Relaxed structures: Ca2CuGe2

A uniaxial stress strained Ca2CuGe2 along [100]. Positive strain is tensile. Indices refer to the conventional cell of the ordered crystal (C2/m). The atoms and the rest of the lattice relaxed, so that the only stress is the imposed one.

Ca2CuGe2 (C2/m), relaxed in r2SCAN (VASP):
{"group": "C2/m", "cell": {"a": 10.569, "b": 4.352, "c": 10.548, "beta": 118.79}, "sites": [["Ca", "4i", 0.0156, 0, 0.3324], ["Ca", "4i", 0.1897, 0, 0.1082], ["Cu", "4i", 0.2277, 0.5, 0.3531], ["Ge", "4i", 0.0113, 0.5, 0.884], ["Ge", "4i", 0.1413, 0.5, 0.5607]]}

Ca2CuGe2 (C2/m), -1% uniaxial strain along [100], relaxed in r2SCAN (VASP):
{"group": "C2/m", "cell": {"a": 10.464, "b": 4.362, "c": 10.539, "beta": 118.49}, "sites": [["Ca", "4i", 0.0157, 0, 0.3324], ["Ca", "4i", 0.1897, 0, 0.1082], ["Cu", "4i", 0.2277, 0.5, 0.3529], ["Ge", "4i", 0.0116, 0.5, 0.8839], ["Ge", "4i", 0.1414, 0.5, 0.5606]]}

Ca2CuGe2 (C2/m), -1% uniaxial strain along [100], relaxed in PBEsol (VASP):
{"group": "C2/m", "cell": {"a": 10.369, "b": 4.329, "c": 10.415, "beta": 118.34}, "sites": [["Ca", "4i", 0.0129, 0, 0.3316], ["Ca", "4i", 0.1893, 0, 0.108], ["Cu", "4i", 0.2263, 0.5, 0.3533], ["Ge", "4i", 0.0118, 0.5, 0.8827], ["Ge", "4i", 0.1432, 0.5, 0.5599]]}

Ca2CuGe2 (C2/m), -0.5% uniaxial strain along [100], relaxed in r2SCAN (VASP):
{"group": "C2/m", "cell": {"a": 10.517, "b": 4.357, "c": 10.543, "beta": 118.64}, "sites": [["Ca", "4i", 0.0156, 0, 0.3324], ["Ca", "4i", 0.1897, 0, 0.1082], ["Cu", "4i", 0.2277, 0.5, 0.353], ["Ge", "4i", 0.0115, 0.5, 0.8839], ["Ge", "4i", 0.1414, 0.5, 0.5607]]}

Ca2CuGe2 (C2/m), -0.5% uniaxial strain along [100], relaxed in PBEsol (VASP):
{"group": "C2/m", "cell": {"a": 10.421, "b": 4.324, "c": 10.418, "beta": 118.48}, "sites": [["Ca", "4i", 0.0128, 0, 0.3316], ["Ca", "4i", 0.1893, 0, 0.108], ["Cu", "4i", 0.2263, 0.5, 0.3535], ["Ge", "4i", 0.0117, 0.5, 0.8827], ["Ge", "4i", 0.1432, 0.5, 0.5599]]}

Ca2CuGe2 (C2/m), +0.5% uniaxial strain along [100], relaxed in r2SCAN (VASP):
{"group": "C2/m", "cell": {"a": 10.623, "b": 4.347, "c": 10.553, "beta": 118.94}, "sites": [["Ca", "4i", 0.0155, 0, 0.3324], ["Ca", "4i", 0.1897, 0, 0.1083], ["Cu", "4i", 0.2277, 0.5, 0.3532], ["Ge", "4i", 0.0112, 0.5, 0.884], ["Ge", "4i", 0.1413, 0.5, 0.5608]]}

Ca2CuGe2 (C2/m), +0.5% uniaxial strain along [100], relaxed in PBEsol (VASP):
{"group": "C2/m", "cell": {"a": 10.526, "b": 4.315, "c": 10.425, "beta": 118.77}, "sites": [["Ca", "4i", 0.0125, 0, 0.3315], ["Ca", "4i", 0.1892, 0, 0.108], ["Cu", "4i", 0.2261, 0.5, 0.354], ["Ge", "4i", 0.0115, 0.5, 0.8827], ["Ge", "4i", 0.1432, 0.5, 0.5599]]}

Ca2CuGe2 (C2/m), +1% uniaxial strain along [100], relaxed in r2SCAN (VASP):
{"group": "C2/m", "cell": {"a": 10.676, "b": 4.343, "c": 10.558, "beta": 119.08}, "sites": [["Ca", "4i", 0.0155, 0, 0.3324], ["Ca", "4i", 0.1896, 0, 0.1083], ["Cu", "4i", 0.2277, 0.5, 0.3533], ["Ge", "4i", 0.0111, 0.5, 0.884], ["Ge", "4i", 0.1412, 0.5, 0.5608]]}

Ca2CuGe2 (C2/m), +1% uniaxial strain along [100], relaxed in PBEsol (VASP):
{"group": "C2/m", "cell": {"a": 10.579, "b": 4.31, "c": 10.429, "beta": 118.92}, "sites": [["Ca", "4i", 0.0123, 0, 0.3314], ["Ca", "4i", 0.1891, 0, 0.108], ["Cu", "4i", 0.2261, 0.5, 0.3542], ["Ge", "4i", 0.0114, 0.5, 0.8827], ["Ge", "4i", 0.1432, 0.5, 0.56]]}

Ca2CuGe2 (C2/m), +1% uniaxial strain along [100], other dimensions held, relaxed in r2SCAN (VASP):
{"group": "C2/m", "cell": {"a": 10.676, "b": 4.351, "c": 10.574, "beta": 119.04}, "sites": [["Ca", "4i", 0.0159, 0, 0.3326], ["Ca", "4i", 0.1896, 0, 0.1082], ["Cu", "4i", 0.2279, 0.5, 0.3531], ["Ge", "4i", 0.011, 0.5, 0.884], ["Ge", "4i", 0.1412, 0.5, 0.5609]]}

Ca2CuGe2 (C2/m), +1% uniaxial strain along [100], other dimensions held, relaxed in PBEsol (VASP):
{"group": "C2/m", "cell": {"a": 10.579, "b": 4.319, "c": 10.446, "beta": 118.87}, "sites": [["Ca", "4i", 0.0126, 0, 0.3316], ["Ca", "4i", 0.1891, 0, 0.1081], ["Cu", "4i", 0.2262, 0.5, 0.3541], ["Ge", "4i", 0.0113, 0.5, 0.8826], ["Ge", "4i", 0.1432, 0.5, 0.56]]}
